Relaxed structures: In2CTe

In In2CTe, one Te atom in 7 was replaced by Cl, Sb or Bi. All runs used one cell of 28 atoms, in which the atoms and the lattice relaxed.

In2CTe (R3m), relaxed in PBEsol (VASP):
{"group": "R3m", "cell": {"a": 3.947, "c": 21.683}, "sites": [["C", "3a", 0, 0, 0.0024], ["In", "3a", 0, 0, 0.3514], ["In", "3a", 0, 0, 0.9022], ["Te", "3a", 0, 0, 0.494]]}

Cl substituting for Te in In2CTe (R3m), 1 in 7, relaxed in PBEsol (VASP):
{"group": "R3", "cell": {"a": 10.344, "c": 21.859}, "sites": [["C", "3a", 0, 0, 0.5698], ["C", "9b", 0.0488, 0.8108, 0.2359], ["C", "9b", 0.1447, 0.4304, 0.5691], ["Cl", "3a", 0, 0, 0.0656], ["In", "3a", 0, 0, 0.2234], ["In", "3a", 0, 0, 0.6695], ["In", "9b", 0.0483, 0.8086, 0.8873], ["In", "9b", 0.0563, 0.8154, 0.3357], ["In", "9b", 0.1385, 0.4238, 0.6677], ["In", "9b", 0.1431, 0.4295, 0.2202], ["Te", "9b", 0.0517, 0.8088, 0.7456], ["Te", "9b", 0.1466, 0.4224, 0.0789]]}

Sb substituting for Te in In2CTe (R3m), 1 in 7, relaxed in PBEsol (VASP):
{"group": "R3", "cell": {"a": 10.381, "c": 21.791}, "sites": [["C", "3a", 0, 0, 0.1411], ["C", "9b", 0.0477, 0.8092, 0.8077], ["C", "9b", 0.1421, 0.4281, 0.1403], ["In", "3a", 0, 0, 0.2406], ["In", "3a", 0, 0, 0.7893], ["In", "9b", 0.0465, 0.8087, 0.9071], ["In", "9b", 0.047, 0.8091, 0.4572], ["In", "9b", 0.1423, 0.4283, 0.792], ["In", "9b", 0.1508, 0.4398, 0.24], ["Sb", "3a", 0, 0, 0.6522], ["Te", "9b", 0.0504, 0.8108, 0.3156], ["Te", "9b", 0.141, 0.4279, 0.649]]}

Bi substituting for Te in In2CTe (R3m), 1 in 7, relaxed in PBEsol (VASP):
{"group": "R3", "cell": {"a": 10.386, "c": 21.902}, "sites": [["Bi", "3a", 0, 0, 0.6548], ["C", "3a", 0, 0, 0.141], ["C", "9b", 0.0477, 0.8087, 0.8088], ["C", "9b", 0.1418, 0.4277, 0.1391], ["In", "3a", 0, 0, 0.2401], ["In", "3a", 0, 0, 0.794], ["In", "9b", 0.047, 0.807, 0.9079], ["In", "9b", 0.0471, 0.8089, 0.457], ["In", "9b", 0.1427, 0.4282, 0.7918], ["In", "9b", 0.1501, 0.4396, 0.2383], ["Te", "9b", 0.0532, 0.813, 0.3152], ["Te", "9b", 0.1405, 0.4271, 0.6485]]}
